Relaxed structures: GeSiN2O

A uniaxial stress strained GeSiN2O along [100]. Positive strain is tensile. Indices refer to the conventional cell of the ordered crystal (Cm). The atoms and the rest of the lattice relaxed, so that the only stress is the imposed one.

GeSiN2O (Cm), -0.5% uniaxial strain along [100], relaxed in PBE (VASP):
{"group": "Cm", "cell": {"a": 5.645, "b": 9.179, "c": 5.036, "beta": 90.52}, "sites": [["Ge", "4b", 0.3506, 0.3223, 0.7251], ["N", "4b", 0.1391, 0.201, 0.8913], ["N", "4b", 0.3887, 0.2732, 0.3714], ["O", "2a", 0.1937, 0, 0.3024], ["O", "2a", 0.2354, 0.5, 0.777], ["Si", "4b", 0.157, 0.1733, 0.2298]]}

GeSiN2O (Cm), -1% uniaxial strain along [100], relaxed in PBE (VASP):
{"group": "Cm", "cell": {"a": 5.617, "b": 9.192, "c": 5.037, "beta": 90.53}, "sites": [["Ge", "4b", 0.3497, 0.3228, 0.725], ["N", "4b", 0.1395, 0.2002, 0.8912], ["N", "4b", 0.3885, 0.2741, 0.3714], ["O", "2a", 0.1962, 0, 0.3025], ["O", "2a", 0.2329, 0.5, 0.7773], ["Si", "4b", 0.1578, 0.173, 0.2297]]}

GeSiN2O (Cm), -1.5% uniaxial strain along [100], relaxed in PBE (VASP):
{"group": "Cm", "cell": {"a": 5.589, "b": 9.207, "c": 5.038, "beta": 90.53}, "sites": [["Ge", "4b", 0.3488, 0.3233, 0.725], ["N", "4b", 0.1399, 0.1996, 0.8912], ["N", "4b", 0.3882, 0.2749, 0.3715], ["O", "2a", 0.1986, 0, 0.3024], ["O", "2a", 0.2305, 0.5, 0.7775], ["Si", "4b", 0.1585, 0.1726, 0.2296]]}

GeSiN2O (Cm), -1.5% uniaxial strain along [100], other dimensions held, relaxed in PBE (VASP):
{"group": "Cm", "cell": {"a": 5.589, "b": 9.167, "c": 5.034, "beta": 90.51}, "sites": [["Ge", "4b", 0.3489, 0.3232, 0.7249], ["N", "4b", 0.1399, 0.199, 0.8908], ["N", "4b", 0.3879, 0.2755, 0.371], ["O", "2a", 0.2004, 0, 0.3041], ["O", "2a", 0.2289, 0.5, 0.7784], ["Si", "4b", 0.1586, 0.1727, 0.2294]]}
